Relaxed structures: TiVO4

In TiVO4, every V atom was replaced by Nb, Ta or W. Each began in the structure of TiVO4, and the atoms and the lattice relaxed within its symmetry.

TiWO4 (Cmmm), held on the lattice of TiVO4, relaxed in PBE:
{"group": "Cmmm", "cell": {"a": 6.513, "b": 6.573, "c": 2.901}, "sites": [["O", "4g", 0.2026, 0, 0], ["O", "4j", 0, 0.2919, 0.5], ["Ti", "2d", 0, 0, 0.5], ["W", "2b", 0, 0.5, 0]]}
